Relaxed structures: SiO2

Films of SiO2 with (001) faces were cut to different thicknesses. Each has the bulk's composition, and bare surfaces. The in-plane lattice was held at the bulk's, and all atoms relaxed.

The (001) surface of SiO2 (P41212), 10.7 Å film, relaxed in PBE (Quantum ESPRESSO):
18
Lattice="5.0821 0 0 0 5.0821 0 0 0 22.9784" pbc="T T F"
O 1.391 0.72 6.558
Si 1.029 4.554 7.353
O 4.623 3.985 7.628
O 2.042 3.655 8.247
Si 3.572 3.603 8.812
O 3.84 2.101 9.36
O 3.724 4.64 10.062
Si 4.006 1.066 10.599
O 0.453 1.127 11.155
O 2.994 1.414 11.824
Si 1.465 1.475 12.379
O 1.183 2.984 12.916
O 1.299 0.44 13.618
Si 1.031 4.02 14.167
O 4.583 3.968 14.732
O 2.082 3.638 15.351
Si 3.57 3.069 15.625
O 3.932 1.821 16.42

The (001) surface of SiO2 (P41212), 12.4 Å film, relaxed in PBE (Quantum ESPRESSO):
21
Lattice="5.0821 0 0 0 5.0821 0 0 0 24.7561" pbc="T T F"
O 1.316 0.679 6.559
Si 0.987 4.507 7.358
O 4.598 3.882 7.616
O 2.017 3.655 8.277
Si 3.551 3.543 8.817
O 3.749 2.03 9.366
O 3.786 4.569 10.064
Si 3.99 1.007 10.603
O 0.437 1.166 11.138
O 2.976 1.277 11.845
Si 1.45 1.45 12.378
O 1.277 2.976 12.911
O 1.166 0.437 13.618
Si 1.007 3.99 14.154
O 4.569 3.786 14.692
O 2.03 3.749 15.39
Si 3.543 3.551 15.939
O 3.655 2.017 16.479
O 3.882 4.598 17.14
Si 4.507 0.987 17.398
O 0.679 1.316 18.197
